Relaxed structures: CoAl

The outermost plane of Al on both faces of a (110) film of CoAl was replaced by Ti, Fe or Ge. The film has 8 atoms in its cell. They relaxed, at the in-plane lattice that an earlier step gave it.

A (110) film of CoAl, about 8 Å thick, with Ti for the outermost Al, relaxed in PBEsol (Quantum ESPRESSO):
8
Lattice="2.8298 0 0 0 4.002 0 0 0 19.2067" pbc="T T F"
Ti 0 2.001 6.47
Co 1.415 0 6.69
Co 1.415 2.001 8.538
Al 0 0 8.626
Al 0 2.001 10.581
Co 1.415 0 10.668
Co 1.415 2.001 12.517
Ti 0 0 12.737

A (110) film of CoAl, about 8 Å thick, with Fe for the outermost Al, spin-polarized, relaxed in PBEsol (Quantum ESPRESSO):
8
Lattice="2.8298 0 0 0 4.002 0 0 0 19.2067" pbc="T T F"
Fe 0 2.001 6.632
Co 1.415 0 6.668
Al 0 0 8.623
Co 1.415 2.001 8.557
Co 1.415 0 10.65
Al 0 2.001 10.584
Co 1.415 2.001 12.539
Fe 0 0 12.574

A (110) film of CoAl, about 8 Å thick, with Ge for the outermost Al, relaxed in PBEsol (Quantum ESPRESSO):
8
Lattice="2.8298 0 0 0 4.002 0 0 0 19.2067" pbc="T T F"
Ge 0 2.001 6.492
Co 1.415 0 6.68
Al 0 0 8.633
Co 1.415 2.001 8.578
Co 1.415 0 10.629
Al 0 2.001 10.574
Co 1.415 2.001 12.527
Ge 0 0 12.714
